Crystal record: Sc3In2AlN6 (P2/m)

Sc3In2AlN6 was derived from Sc5AlN6 (P2/m; itself made from ScN by substitution) by replacing 40% of the Sc by In in an ordered pattern.

Method
r2SCAN: meta-GGA DFT (VASP), gave the structure
PBEsol: plane-wave DFT (VASP), relaxed for itself
PET-OMat-S+D3(BJ): machine-learned potential, relaxed for itself

Computing times, on virtual CPUs of a shared server
Method | k-points | Work | Runs | Total CPU time
r2SCAN (VASP) | 5×9×4 | 5 cells of 12 atoms, relaxed | 35 | 2.9 h
PBEsol (VASP) | 5×9×4 | 5 cells of 12 atoms, relaxed | 37 | 1.7 h
PET-OMat-S+D3(BJ) | n/a | 5 cells of 12 atoms, relaxed, some with phonons and elastic constants | 361 | 2.4 min
This crystal was computed as one of a series. A total includes any relaxation, mostly from another method's geometry, and further runs for band edges, spin states, other properties or references, whose cells and meshes can differ.

Structure
The crystal is monoclinic (P2/m). Its primitive cell in POSCAR format:
Sc3In2AlN6
1.0
-5.5249 0 -0.0145
0 -3.1658 0
0.0205 0 7.7989
N Al Sc In
6 1 3 2
Direct
0.5 0 0.5
0 0.5 0.5
0.1501 0 0.1484
0.3179 0.5 0.8421
0.6821 0.5 0.1579
0.8499 0 0.8516
0 0.5 0
0.1634 0 0.6716
0.8366 0 0.3284
0.5 0 0
0.6683 0.5 0.6722
0.3317 0.5 0.3278

Stability
At 0 K, PET-OMat-S+D3(BJ) finds no imaginary vibration in a supercell of 24 atoms. Its r2SCAN energy of mixing from Sc5AlN6 and In5AlN6 in the P2/m structure is +29 meV/atom.

Properties
Property | r2SCAN | PBEsol | PET-OMat-S+D3(BJ)
Band gap (eV) | 1.39 | 0.89 | n/a
Formation energy (eV/atom) | −1.235 | −1.126 | −1.164
Volume per atom (Å³) | 11.37 | 11.21 | 11.24
Bulk modulus (GPa) | n/a | n/a | 194
Harmonic-mean hole mass (m_e) | 0.34 | 0.28 | n/a

In r2SCAN the gap is direct; the valence edge is mainly N p; the conduction edge is mainly Sc d.